Relaxed structures: InGa4P2As3

In InGa4P2As3, every As atom was replaced by Sb or Bi. Each began in the structure of InGa4P2As3, and the atoms and the lattice relaxed within its symmetry.

InGa4P2As3 (R3m), relaxed in HSE12:
{"group": "R3m", "cell": {"a": 4.009, "c": 49.168}, "sites": [["As", "3a", 0, 0, 0.3478], ["As", "3a", 0, 0, 0.5515], ["As", "3a", 0, 0, 0.7477], ["Ga", "3a", 0, 0, 0.2015], ["Ga", "3a", 0, 0, 0.3977], ["Ga", "3a", 0, 0, 0.6014], ["Ga", "3a", 0, 0, 0.9978], ["In", "3a", 0, 0, 0.8012], ["P", "3a", 0, 0, 0.1536], ["P", "3a", 0, 0, 0.9497]]}

InGa4P2Sb3 (R3m), relaxed in HSE06:
{"group": "R3m", "cell": {"a": 4.216, "c": 51.649}, "sites": [["Ga", "3a", 0, 0, 0.005], ["Ga", "3a", 0, 0, 0.3974], ["Ga", "3a", 0, 0, 0.6021], ["Ga", "3a", 0, 0, 0.8004], ["In", "3a", 0, 0, 0.1957], ["P", "3a", 0, 0, 0.0508], ["P", "3a", 0, 0, 0.8462], ["Sb", "3a", 0, 0, 0.2505], ["Sb", "3a", 0, 0, 0.4488], ["Sb", "3a", 0, 0, 0.6533]]}

InGa4P2Sb3 (R3m), relaxed in HSE12:
{"group": "R3m", "cell": {"a": 4.206, "c": 51.535}, "sites": [["Ga", "3a", 0, 0, 0.1996], ["Ga", "3a", 0, 0, 0.3979], ["Ga", "3a", 0, 0, 0.6026], ["Ga", "3a", 0, 0, 0.9951], ["In", "3a", 0, 0, 0.8043], ["P", "3a", 0, 0, 0.1538], ["P", "3a", 0, 0, 0.9492], ["Sb", "3a", 0, 0, 0.3467], ["Sb", "3a", 0, 0, 0.5512], ["Sb", "3a", 0, 0, 0.7496]]}

InGa4P2Bi3 (R3m), relaxed in r2SCAN:
{"group": "R3m", "cell": {"a": 4.3, "c": 52.817}, "sites": [["Bi", "3a", 0, 0, 0.2497], ["Bi", "3a", 0, 0, 0.4487], ["Bi", "3a", 0, 0, 0.6537], ["Ga", "3a", 0, 0, 0.0065], ["Ga", "3a", 0, 0, 0.3968], ["Ga", "3a", 0, 0, 0.6022], ["Ga", "3a", 0, 0, 0.8011], ["In", "3a", 0, 0, 0.1943], ["P", "3a", 0, 0, 0.0512], ["P", "3a", 0, 0, 0.8458]]}

InGa4P2Bi3 (R3m), relaxed in HSE06:
{"group": "R3m", "cell": {"a": 4.299, "c": 52.796}, "sites": [["Bi", "3a", 0, 0, 0.3463], ["Bi", "3a", 0, 0, 0.5512], ["Bi", "3a", 0, 0, 0.7504], ["Ga", "3a", 0, 0, 0.1989], ["Ga", "3a", 0, 0, 0.3979], ["Ga", "3a", 0, 0, 0.6031], ["Ga", "3a", 0, 0, 0.9937], ["In", "3a", 0, 0, 0.8056], ["P", "3a", 0, 0, 0.154], ["P", "3a", 0, 0, 0.9488]]}

InGa4P2Bi3 (R3m), relaxed in HSE12:
{"group": "R3m", "cell": {"a": 4.288, "c": 52.649}, "sites": [["Bi", "3a", 0, 0, 0.2496], ["Bi", "3a", 0, 0, 0.4488], ["Bi", "3a", 0, 0, 0.6536], ["Ga", "3a", 0, 0, 0.0063], ["Ga", "3a", 0, 0, 0.3969], ["Ga", "3a", 0, 0, 0.6021], ["Ga", "3a", 0, 0, 0.8011], ["In", "3a", 0, 0, 0.1944], ["P", "3a", 0, 0, 0.0512], ["P", "3a", 0, 0, 0.846]]}

InGa4P2Sb3 (R3m), held on the lattice of InGa4P2As3, relaxed in r2SCAN:
{"group": "R3m", "cell": {"a": 4.01, "c": 49.181}, "sites": [["Ga", "3a", 0, 0, 0.1998], ["Ga", "3a", 0, 0, 0.3976], ["Ga", "3a", 0, 0, 0.6032], ["Ga", "3a", 0, 0, 0.9946], ["In", "3a", 0, 0, 0.8042], ["P", "3a", 0, 0, 0.1539], ["P", "3a", 0, 0, 0.9485], ["Sb", "3a", 0, 0, 0.3467], ["Sb", "3a", 0, 0, 0.5518], ["Sb", "3a", 0, 0, 0.7497]]}

InGa4P2Sb3 (R3m), held on the lattice of InGa4P2As3, relaxed in PBEsol:
{"group": "R3m", "cell": {"a": 4.001, "c": 49.051}, "sites": [["Ga", "3a", 0, 0, 0.1998], ["Ga", "3a", 0, 0, 0.3976], ["Ga", "3a", 0, 0, 0.6034], ["Ga", "3a", 0, 0, 0.9944], ["In", "3a", 0, 0, 0.8043], ["P", "3a", 0, 0, 0.1539], ["P", "3a", 0, 0, 0.9482], ["Sb", "3a", 0, 0, 0.3467], ["Sb", "3a", 0, 0, 0.5519], ["Sb", "3a", 0, 0, 0.7498]]}

InGa4P2Sb3 (R3m), held on the lattice of InGa4P2As3, relaxed in HSE06:
{"group": "R3m", "cell": {"a": 4.018, "c": 49.265}, "sites": [["Ga", "3a", 0, 0, 0.0053], ["Ga", "3a", 0, 0, 0.3969], ["Ga", "3a", 0, 0, 0.6023], ["Ga", "3a", 0, 0, 0.8003], ["In", "3a", 0, 0, 0.1958], ["P", "3a", 0, 0, 0.0515], ["P", "3a", 0, 0, 0.8463], ["Sb", "3a", 0, 0, 0.2502], ["Sb", "3a", 0, 0, 0.4483], ["Sb", "3a", 0, 0, 0.6532]]}

InGa4P2Sb3 (R3m), held on the lattice of InGa4P2As3, relaxed in HSE12:
{"group": "R3m", "cell": {"a": 4.009, "c": 49.16}, "sites": [["Ga", "3a", 0, 0, 0.0053], ["Ga", "3a", 0, 0, 0.3969], ["Ga", "3a", 0, 0, 0.6023], ["Ga", "3a", 0, 0, 0.8003], ["In", "3a", 0, 0, 0.1958], ["P", "3a", 0, 0, 0.0515], ["P", "3a", 0, 0, 0.8463], ["Sb", "3a", 0, 0, 0.2502], ["Sb", "3a", 0, 0, 0.4483], ["Sb", "3a", 0, 0, 0.6532]]}
